Relaxed structures: SrBi2O4

In SrBi2O4, one Bi atom in 8 (site 2 of 2) was replaced by Na or Pd. All runs used one cell of 28 atoms, in which the atoms and the lattice relaxed.

Na substituting for Bi (site 2 of 2) in SrBi2O4 (C2/m), 1 in 8, spin-polarized, relaxed in rVV10 (doubtful):
28
Lattice="-0.4508 -4.4181 6.0289 0.4474 -4.41 -6.0237 9.633 2.2109 0.2299" pbc="T T T"
O 1.966 -4.404 -4.951
Bi 8.169 -2.188 -4.862
Sr 4.759 -4.397 -4.389
O 3.648 -2.223 -3.456
O 6.123 -4.401 -2.315
Bi 8.34 -0.02 -1.57
Sr 5.22 -2.154 -1.465
Na 8.224 -4.409 -1.287
Bi 2.036 -4.418 -1.134
O 8.003 -2.197 -0.923
O 4.1 -4.434 -0.804
O 3.935 0.034 -0.833
O 1.619 -6.6 -0.489
O 1.759 -2.213 -0.45
O 8.087 0 0.764
O 5.663 -6.627 1.01
O 5.641 -2.202 1.04
O 1.734 -4.41 1.056
Bi 7.694 -2.221 1.195
O 8.138 -4.415 1.26
Bi 1.279 -6.586 1.699
Sr 4.439 -4.431 1.681
Bi 1.285 -2.232 1.69
O 3.161 -2.173 2.596
O 5.953 -4.429 3.713
Sr 4.806 -2.259 4.532
Bi 1.452 -4.404 4.911
O 7.581 -2.228 5.073

Pd substituting for Bi (site 2 of 2) in SrBi2O4 (C2/m), 1 in 8, spin-polarized, relaxed in r2SCAN+rVV10:
28
Lattice="-0.3771 -4.2742 5.8991 0.3644 -4.2682 -5.897 9.4359 2.1505 0.3249" pbc="T T T"
O 1.945 -4.266 -4.81
Bi 7.826 -2.208 -4.464
Sr 4.634 -4.261 -4.187
O 3.415 -2.141 -3.2
O 6.711 -4.264 -2.631
Sr 5.165 -2.088 -1.39
Bi 8.151 0.013 -1.44
Bi 2.009 -4.28 -1.098
Pd 7.706 -4.266 -0.994
O 4.027 -4.235 -0.852
O 7.747 -2.224 -0.779
O 3.95 -0.034 -0.737
O 1.681 -2.129 -0.395
O 1.988 -6.392 -0.318
O 7.524 0.006 0.566
O 8.035 -4.268 0.905
O 5.467 -6.359 1.092
O 1.668 -4.246 1.067
O 5.474 -2.172 1.097
Bi 7.455 -2.046 1.436
Bi 1.248 -6.381 1.683
Sr 4.253 -4.266 1.665
Bi 1.193 -2.139 1.696
O 2.996 -2.11 2.668
O 5.979 -4.257 3.513
Sr 4.74 -2.185 4.531
Bi 1.579 -4.248 4.839
O 7.36 -2.04 5.116

Pd substituting for Bi (site 2 of 2) in SrBi2O4 (C2/m), 1 in 8, spin-polarized, relaxed in rVV10:
28
Lattice="-0.4021 -4.3478 5.995 0.3901 -4.3387 -5.9906 9.4851 2.1858 0.2921" pbc="T T T"
O 1.917 -4.34 -4.889
Bi 7.889 -2.252 -4.542
Sr 4.67 -4.337 -4.25
O 3.451 -2.185 -3.25
O 6.838 -4.328 -2.747
Bi 8.225 0.015 -1.502
Sr 5.192 -2.106 -1.417
Bi 2.022 -4.355 -1.149
Pd 7.787 -4.334 -1.041
O 4.082 -4.303 -0.887
O 7.812 -2.255 -0.824
O 3.964 -0.053 -0.727
O 1.98 -6.501 -0.352
O 1.571 -2.171 -0.448
O 7.672 0.01 0.571
O 8.123 -4.335 0.897
O 5.469 -6.484 1.086
O 1.682 -4.315 1.074
O 5.48 -2.193 1.086
Bi 7.493 -2.066 1.455
Bi 1.228 -6.481 1.691
Sr 4.284 -4.337 1.661
Bi 1.165 -2.187 1.719
O 3.013 -2.141 2.706
O 5.968 -4.328 3.556
Sr 4.725 -2.249 4.609
Bi 1.534 -4.326 4.902
O 7.387 -2.073 5.165
